Relaxed structures: Ca2Pd4InSn

The outermost plane of Ca on both faces of a (10-10) film of Ca2Pd4InSn was replaced by Mg, Sr or Eu. The film has 16 atoms in its cell. They relaxed, at the in-plane lattice that an earlier step gave it.

A (10-10) film of Ca2Pd4InSn, about 8 Å thick, relaxed in PBEsol:
16
Lattice="4.5523 0 0 0 8.9399 0 0 0 19.5706" pbc="T T F"
Pd 0 0.889 6.674
Pd 0 3.584 6.726
Ca 0 6.698 6.697
In 2.276 0.224 7.784
Sn 2.276 4.267 7.795
Pd 0 5.154 9.106
Pd 0 8.26 9.067
Ca 0 2.22 9.309
Ca 2.276 6.72 10.262
Pd 2.276 0.68 10.504
Pd 2.276 3.786 10.464
Sn 0 4.673 11.775
In 0 8.716 11.787
Pd 2.276 5.356 12.845
Ca 2.276 2.242 12.874
Pd 2.276 8.051 12.897

A (10-10) film of Ca2Pd4InSn, about 8 Å thick, relaxed in r2SCAN:
16
Lattice="4.5523 0 0 0 8.9399 0 0 0 19.5706" pbc="T T F"
Pd 0 0.868 6.616
Pd 0 3.599 6.672
Ca 0 6.689 6.65
In 2.276 0.184 7.749
Sn 2.276 4.319 7.754
Pd 0 5.149 9.119
Pd 0 8.271 9.076
Ca 0 2.228 9.269
Ca 2.276 6.712 10.302
Pd 2.276 0.669 10.495
Pd 2.276 3.791 10.452
Sn 0 4.621 11.816
In 0 8.756 11.822
Ca 2.276 2.251 12.92
Pd 2.276 5.341 12.899
Pd 2.276 8.072 12.954

A (10-10) film of Ca2Pd4InSn, about 8 Å thick, with Mg for the outermost Ca, relaxed in PBEsol:
16
Lattice="4.5523 0 0 0 8.9399 0 0 0 19.2239" pbc="T T F"
Pd 0 0.824 6.491
Pd 0 3.565 6.56
Mg 0 6.737 6.849
In 2.276 0.217 7.61
Sn 2.276 4.208 7.64
Pd 0 5.139 8.909
Pd 0 8.278 8.91
Ca 0 2.214 9.135
Ca 2.276 6.726 10.089
Pd 2.276 0.662 10.314
Pd 2.276 3.801 10.315
Sn 0 4.732 11.584
In 0 8.723 11.614
Mg 2.276 2.203 12.375
Pd 2.276 5.375 12.664
Pd 2.276 8.116 12.732

A (10-10) film of Ca2Pd4InSn, about 8 Å thick, with Mg for the outermost Ca, relaxed in r2SCAN:
16
Lattice="4.5523 0 0 0 8.9399 0 0 0 19.2239" pbc="T T F"
Pd 0 0.806 6.442
Pd 0 3.622 6.501
Mg 0 6.726 6.846
In 2.276 0.16 7.574
Sn 2.276 4.282 7.603
Pd 0 5.146 8.928
Pd 0 8.275 8.917
Ca 0 2.218 9.072
Ca 2.276 6.722 10.152
Pd 2.276 0.664 10.307
Pd 2.276 3.794 10.296
Sn 0 4.658 11.621
In 0 8.78 11.65
Mg 2.276 2.214 12.378
Pd 2.276 5.318 12.722
Pd 2.276 8.134 12.782

A (10-10) film of Ca2Pd4InSn, about 8 Å thick, with Sr for the outermost Ca, relaxed in PBEsol:
16
Lattice="4.5523 0 0 0 8.9399 0 0 0 19.2239" pbc="T T F"
Sr 0 6.694 6.289
Pd 0 0.902 6.499
Pd 0 3.558 6.559
In 2.276 0.254 7.621
Sn 2.276 4.243 7.629
Pd 0 5.151 8.924
Pd 0 8.261 8.883
Ca 0 2.219 9.168
Ca 2.276 6.721 10.056
Pd 2.276 0.679 10.341
Pd 2.276 3.789 10.3
Sn 0 4.697 11.594
In 0 8.686 11.602
Pd 2.276 5.382 12.665
Pd 2.276 8.038 12.724
Sr 2.276 2.246 12.935

A (10-10) film of Ca2Pd4InSn, about 8 Å thick, with Sr for the outermost Ca, relaxed in r2SCAN:
16
Lattice="4.5523 0 0 0 8.9399 0 0 0 19.2239" pbc="T T F"
Sr 0 6.688 6.218
Pd 0 0.889 6.446
Pd 0 3.569 6.508
In 2.276 0.218 7.586
Sn 2.276 4.291 7.588
Pd 0 5.141 8.934
Pd 0 8.276 8.891
Ca 0 2.227 9.135
Ca 2.276 6.713 10.089
Pd 2.276 0.664 10.333
Pd 2.276 3.799 10.29
Sn 0 4.649 11.635
In 0 8.722 11.638
Pd 2.276 5.371 12.716
Pd 2.276 8.051 12.778
Sr 2.276 2.252 13.006

A (10-10) film of Ca2Pd4InSn, about 8 Å thick, with Eu for the outermost Ca, spin-polarized, relaxed in PBEsol:
16
Lattice="4.5523 0 0 0 8.9399 0 0 0 19.2239" pbc="T T F"
Eu 0 6.688 6.427
Pd 0 0.884 6.498
Pd 0 3.571 6.553
In 2.276 0.21 7.61
Sn 2.276 4.293 7.612
Pd 0 5.163 8.94
Pd 0 8.249 8.896
Ca 0 2.22 9.131
Ca 2.276 6.72 10.093
Pd 2.276 0.691 10.328
Pd 2.276 3.777 10.284
Sn 0 4.647 11.611
In 0 8.73 11.614
Pd 2.276 5.369 12.671
Pd 2.276 8.056 12.726
Eu 2.276 2.252 12.797

A (10-10) film of Ca2Pd4InSn, about 8 Å thick, with Eu for the outermost Ca, spin-polarized, relaxed in r2SCAN:
16
Lattice="4.5523 0 0 0 8.9399 0 0 0 19.2239" pbc="T T F"
Eu 0 6.687 6.328
Pd 0 0.877 6.448
Pd 0 3.58 6.503
In 2.276 0.187 7.583
Sn 2.276 4.332 7.582
Pd 0 5.159 8.945
Pd 0 8.26 8.898
Ca 0 2.228 9.105
Ca 2.276 6.712 10.119
Pd 2.276 0.68 10.326
Pd 2.276 3.781 10.279
Sn 0 4.608 11.642
In 0 8.753 11.641
Pd 2.276 5.36 12.72
Pd 2.276 8.062 12.776
Eu 2.276 2.253 12.895
